Relaxed structures: HfMn

In HfMn, every Mn atom was replaced by Fe or Re. Each began in the structure of HfMn, and the atoms and the lattice relaxed within its symmetry.

HfMn (P-6m2), spin-polarized, unstable to distortion according to a learned potential, relaxed in PBE (VASP):
{"group": "P-6m2", "cell": {"a": 3.05, "c": 4.442}, "sites": [["Hf", "1d", "1/3", "2/3", 0.5], ["Mn", "1a", 0, 0, 0]]}

HfRe (P-6m2), unstable to distortion according to a learned potential, relaxed in PBE (VASP):
{"group": "P-6m2", "cell": {"a": 3.156, "c": 4.234}, "sites": [["Hf", "1f", "2/3", "1/3", 0.5], ["Re", "1a", 0, 0, 0]]}

HfRe (P-6m2), held on the lattice of HfMn, relaxed in PBE (VASP):
{"group": "P-6m2", "cell": {"a": 3.05, "c": 4.443}, "sites": [["Hf", "1d", "1/3", "2/3", 0.5], ["Re", "1a", 0, 0, 0]]}
